Relaxed structures: CdZn3O4

In CdZn3O4, a fraction x of the Zn atoms was replaced by Mg. Every composition used one cell of 8 atoms with 3 of these sites, and the atoms and the lattice relaxed.

CdZn3O4 (Amm2), relaxed in PBE (SIESTA):
{"group": "Amm2", "cell": {"a": 3.365, "b": 7.996, "c": 8.39}, "sites": [["Cd", "2b", 0.5, 0, 0.8168], ["O", "2a", 0, 0, 0.3167], ["O", "2a", 0, 0, 0.6573], ["O", "4e", 0.5, 0.1867, 0.0166], ["Zn", "2b", 0.5, 0, 0.1864], ["Zn", "4d", 0, 0.1818, 0.4947]]}

CdMgZn2O4 (Amm2), relaxed in PBE (SIESTA):
{"group": "Amm2", "cell": {"a": 3.374, "b": 7.998, "c": 8.374}, "sites": [["Cd", "2b", 0.5, 0, 0.8172], ["Mg", "2b", 0.5, 0, 0.1857], ["O", "2a", 0, 0, 0.3155], ["O", "2a", 0, 0, 0.6586], ["O", "4e", 0.5, 0.1874, 0.0182], ["Zn", "4d", 0, 0.1804, 0.4932]]}

CdMg3O4 (Amm2), relaxed in PBE (SIESTA):
{"group": "Amm2", "cell": {"a": 3.379, "b": 8.035, "c": 8.351}, "sites": [["Cd", "2b", 0.5, 0, 0.8188], ["Mg", "2b", 0.5, 0, 0.1822], ["Mg", "4d", 0, 0.179, 0.4948], ["O", "2a", 0, 0, 0.3164], ["O", "2a", 0, 0, 0.6586], ["O", "4e", 0.5, 0.1896, 0.0172]]}
